Computed properties of Rb2SnCl2I4 (C2/m)

Rb2SnCl2I4 was modelled from Rb2ZrCl2I4 (C2/m) by replacing Zr by Sn.

r2SCAN: meta-GGA DFT (our DFT code), gave the structure
HSE06: hybrid DFT (our DFT code), relaxed for itself
PBEsol: plane-wave DFT (our DFT code), relaxed for itself

Computing times, on virtual CPUs of a shared Intel Xeon server
Method | k-points | One run
r2SCAN (our DFT code) | 4×4×4 | 2.4 min on 1 CPU
PBEsol (our DFT code) | 4×4×4 | 91 s on 1 CPU
DD-r2SCANH (VASP) | 2×2×2 | not given
HSE06 (our DFT code) | 3×3×3 | 60 s on 2 CPUs
One run is the wall time to compute the 9-atom cell from scratch, at fixed geometry with those k-points, plus any analysis of its bands, orbitals and charges, which differs between methods. One run of DD-r2SCANH (VASP) leaves out the run for its permittivity. Semilocal runs correct the energies, forces and stresses of HSE06 (our DFT code) for a coarse k-mesh, and a single run's time leaves them out.

An atom moved by 1.2 Å as the cell relaxed, so its bonds may not be those that it was built with. The cell's proportions changed by 81% as it relaxed. Spin-orbit coupling is left out of the properties listed below, though the crystal holds I. The formation energy's elemental references include the I2 molecule. The HSE06 k-mesh is coarse, which can put its gap about 0.05 eV off.

Band gap (eV): r2SCAN gives 1.02, HSE06 gives 1.73, PBEsol gives 0.56
Formation energy (eV/atom): r2SCAN gives −1.357, HSE06 gives −1.224, PBEsol gives −1.227
Volume per atom (Å³): r2SCAN gives 39.45, HSE06 gives 41.04, PBEsol gives 37.55
Harmonic-mean electron mass (m_e): r2SCAN gives 0.441, HSE06 gives 0.474, PBEsol gives 0.367
Harmonic-mean hole mass (m_e): r2SCAN gives 0.90, PBEsol gives 0.79

In r2SCAN the gap is direct; the valence edge is mainly I p; the conduction edge is mainly I p and Sn s. The hybrid DD-r2SCANH in the program VASP disagrees on the band gap, giving 2.62 eV.

At 0 K, r2SCAN finds a vibration that is very soft or unstable.

Monoclinic, C2/m (No. 12), with a = 13.368 Å, b = 8.172 Å, c = 8.258 Å, β = 128.1°
Cl 4i (0.2328, 0, 0.283)
Rb 4i (0.2488, 0, 0.708)
Sn 2a (0, 0, 0)
I 8j (0.4694, 0.253, 0.212)